Relaxed structures: V4Al5

Films of V4Al5 with (001) faces were cut to different thicknesses. Each has the bulk's composition, and bare surfaces. The in-plane lattice was held at the bulk's, and all atoms relaxed.

V4Al5 (I4/mmm), relaxed in r2SCAN+rVV10:
{"group": "I4/mmm", "cell": {"a": 8.463, "c": 3.557}, "sites": [["Al", "2a", 0, 0, 0], ["Al", "8h", 0.1702, 0.1702, 0.5], ["V", "8i", 0, 0.3324, 0]]}

The (001) surface of V4Al5 (I4/mmm), 3.5 Å film, relaxed in r2SCAN:
18
Lattice="8.4767 0 0 0 8.4767 0 0 0 14.7714" pbc="T T F"
Al 4.238 4.238 6.373
Al 1.41 1.41 6.469
Al 7.066 1.41 6.469
Al 1.41 7.066 6.469
Al 7.066 7.066 6.469
V 4.238 1.288 6.646
V 1.288 4.238 6.646
V 7.189 4.238 6.646
V 4.238 7.189 6.646
V 2.95 0 8.126
V 5.526 0 8.126
V 0 2.95 8.126
V 0 5.526 8.126
Al 2.828 2.828 8.303
Al 5.649 2.828 8.303
Al 2.828 5.649 8.303
Al 5.649 5.649 8.303
Al 0 0 8.398

The (001) surface of V4Al5 (I4/mmm), 3.5 Å film, relaxed in PBEsol:
18
Lattice="8.4584 0 0 0 8.4584 0 0 0 14.7714" pbc="T T F"
Al 4.229 4.229 6.381
Al 1.418 1.418 6.464
Al 7.04 1.418 6.464
Al 1.418 7.04 6.464
Al 7.04 7.04 6.464
V 4.229 1.284 6.656
V 1.284 4.229 6.656
V 7.174 4.229 6.656
V 4.229 7.174 6.656
V 2.945 0 8.115
V 5.514 0 8.115
V 0 2.945 8.115
V 0 5.514 8.115
Al 2.811 2.811 8.308
Al 5.648 2.811 8.308
Al 2.811 5.648 8.308
Al 5.648 5.648 8.308
Al 0 0 8.391

The (001) surface of V4Al5 (I4/mmm), 3.5 Å film, relaxed in r2SCAN+rVV10:
18
Lattice="8.4639 0 0 0 8.4639 0 0 0 14.7714" pbc="T T F"
Al 4.232 4.232 6.376
Al 1.41 1.41 6.464
Al 7.054 1.41 6.464
Al 1.41 7.054 6.464
Al 7.054 7.054 6.464
V 4.232 1.285 6.642
V 1.285 4.232 6.642
V 7.179 4.232 6.642
V 4.232 7.179 6.642
V 2.947 0 8.129
V 5.517 0 8.129
V 0 2.947 8.129
V 0 5.517 8.129
Al 2.822 2.822 8.308
Al 5.642 2.822 8.308
Al 2.822 5.642 8.308
Al 5.642 5.642 8.308
Al 0 0 8.395

The (001) surface of V4Al5 (I4/mmm), 5.3 Å film, relaxed in r2SCAN:
27
Lattice="8.4767 0 0 0 8.4767 0 0 0 16.5428" pbc="T T F"
Al 4.238 4.238 6.325
Al 1.458 1.458 6.372
Al 7.018 1.458 6.372
Al 1.458 7.018 6.372
Al 7.018 7.018 6.372
V 4.238 1.243 6.723
V 1.243 4.238 6.723
V 7.234 4.238 6.723
V 4.238 7.234 6.723
Al 0 0 8.271
V 2.774 0 8.271
V 5.703 0 8.271
V 0 2.774 8.271
Al 2.817 2.817 8.271
Al 5.659 2.817 8.271
V 0 5.703 8.271
Al 2.817 5.659 8.271
Al 5.659 5.659 8.271
V 4.238 1.243 9.82
V 1.243 4.238 9.82
V 7.234 4.238 9.82
V 4.238 7.234 9.82
Al 1.458 1.458 10.171
Al 7.018 1.458 10.171
Al 4.238 4.238 10.218
Al 1.458 7.018 10.171
Al 7.018 7.018 10.171

The (001) surface of V4Al5 (I4/mmm), 5.3 Å film, relaxed in PBEsol:
27
Lattice="8.4584 0 0 0 8.4584 0 0 0 16.5428" pbc="T T F"
Al 4.229 4.229 6.311
Al 1.465 1.465 6.368
Al 6.994 1.465 6.368
Al 1.465 6.994 6.368
Al 6.994 6.994 6.368
V 4.229 1.228 6.743
V 1.228 4.229 6.743
V 7.23 4.229 6.743
V 4.229 7.23 6.743
Al 0 0 8.271
V 2.766 0 8.271
V 5.692 0 8.271
V 0 2.766 8.271
Al 2.814 2.814 8.271
Al 5.644 2.814 8.271
Al 2.814 5.644 8.271
Al 5.644 5.644 8.271
V 0 5.692 8.271
V 4.229 1.228 9.8
V 1.228 4.229 9.8
V 7.23 4.229 9.8
V 4.229 7.23 9.8
Al 1.465 1.465 10.175
Al 6.994 1.465 10.175
Al 4.229 4.229 10.232
Al 1.465 6.994 10.175
Al 6.994 6.994 10.175

The (001) surface of V4Al5 (I4/mmm), 5.3 Å film, relaxed in r2SCAN+rVV10:
27
Lattice="8.4639 0 0 0 8.4639 0 0 0 16.5428" pbc="T T F"
Al 4.232 4.232 6.321
Al 1.456 1.456 6.369
Al 7.008 1.456 6.369
Al 1.456 7.008 6.369
Al 7.008 7.008 6.369
V 4.232 1.242 6.724
V 1.242 4.232 6.724
V 7.222 4.232 6.724
V 4.232 7.222 6.724
Al 0 0 8.271
V 2.769 0 8.271
V 5.695 0 8.271
V 0 2.769 8.271
Al 2.812 2.812 8.271
Al 5.651 2.812 8.271
V 0 5.695 8.271
Al 2.812 5.651 8.271
Al 5.651 5.651 8.271
V 4.232 1.242 9.819
V 1.242 4.232 9.819
V 7.222 4.232 9.819
V 4.232 7.222 9.819
Al 1.456 1.456 10.174
Al 7.008 1.456 10.174
Al 4.232 4.232 10.221
Al 1.456 7.008 10.174
Al 7.008 7.008 10.174

The (001) surface of V4Al5 (I4/mmm), 7.1 Å film, relaxed in r2SCAN:
36
Lattice="8.4767 0 0 0 8.4767 0 0 0 18.3143" pbc="T T F"
Al 4.238 4.238 6.299
Al 1.438 1.438 6.352
Al 7.039 1.438 6.352
Al 1.438 7.039 6.352
Al 7.039 7.039 6.352
V 4.238 1.186 6.722
V 1.186 4.238 6.722
V 7.29 4.238 6.722
V 4.238 7.29 6.722
Al 0 0 8.181
Al 2.797 2.797 8.195
Al 5.68 2.797 8.195
Al 2.797 5.68 8.195
Al 5.68 5.68 8.195
V 2.761 0 8.318
V 5.715 0 8.318
V 0 2.761 8.318
V 0 5.715 8.318
V 4.238 1.477 9.996
V 1.477 4.238 9.996
V 7 4.238 9.996
V 4.238 7 9.996
Al 1.441 1.441 10.119
Al 7.035 1.441 10.119
Al 4.238 4.238 10.133
Al 1.441 7.035 10.119
Al 7.035 7.035 10.119
V 3.052 0 11.593
V 5.425 0 11.593
V 0 3.052 11.593
V 0 5.425 11.593
Al 0 0 12.015
Al 2.8 2.8 11.962
Al 5.676 2.8 11.962
Al 2.8 5.676 11.962
Al 5.676 5.676 11.962

The (001) surface of V4Al5 (I4/mmm), 7.1 Å film, relaxed in PBEsol:
36
Lattice="8.4584 0 0 0 8.4584 0 0 0 18.3143" pbc="T T F"
Al 1.447 1.447 6.348
Al 7.011 1.447 6.348
Al 4.229 4.229 6.285
Al 1.447 7.011 6.348
Al 7.011 7.011 6.348
V 4.229 1.174 6.746
V 1.174 4.229 6.746
V 7.285 4.229 6.746
V 4.229 7.285 6.746
Al 0 0 8.174
Al 2.792 2.792 8.198
Al 5.667 2.792 8.198
Al 2.792 5.667 8.198
Al 5.667 5.667 8.198
V 2.762 0 8.328
V 5.696 0 8.328
V 0 2.762 8.328
V 0 5.696 8.328
V 4.229 1.467 9.986
V 1.467 4.229 9.986
V 6.992 4.229 9.986
V 4.229 6.992 9.986
Al 1.438 1.438 10.116
Al 7.021 1.438 10.116
Al 4.229 4.229 10.14
Al 1.438 7.021 10.116
Al 7.021 7.021 10.116
V 3.055 0 11.568
V 5.403 0 11.568
V 0 3.055 11.568
V 0 5.403 11.568
Al 0 0 12.029
Al 2.782 2.782 11.967
Al 5.677 2.782 11.967
Al 2.782 5.677 11.967
Al 5.677 5.677 11.967

The (001) surface of V4Al5 (I4/mmm), 7.1 Å film, relaxed in r2SCAN+rVV10:
36
Lattice="8.4639 0 0 0 8.4639 0 0 0 18.3143" pbc="T T F"
Al 4.232 4.232 6.297
Al 1.437 1.437 6.351
Al 7.027 1.437 6.351
Al 1.437 7.027 6.351
Al 7.027 7.027 6.351
V 4.232 1.185 6.722
V 1.185 4.232 6.722
V 7.279 4.232 6.722
V 4.232 7.279 6.722
Al 0 0 8.182
Al 2.793 2.793 8.196
Al 5.671 2.793 8.196
Al 2.793 5.671 8.196
Al 5.671 5.671 8.196
V 2.757 0 8.32
V 5.707 0 8.32
V 0 2.757 8.32
V 0 5.707 8.32
V 4.232 1.475 9.994
V 1.475 4.232 9.994
V 6.989 4.232 9.994
V 4.232 6.989 9.994
Al 1.439 1.439 10.118
Al 7.025 1.439 10.118
Al 4.232 4.232 10.132
Al 1.439 7.025 10.118
Al 7.025 7.025 10.118
V 3.047 0 11.592
V 5.417 0 11.592
V 0 3.047 11.592
V 0 5.417 11.592
Al 0 0 12.017
Al 2.795 2.795 11.963
Al 5.669 2.795 11.963
Al 2.795 5.669 11.963
Al 5.669 5.669 11.963
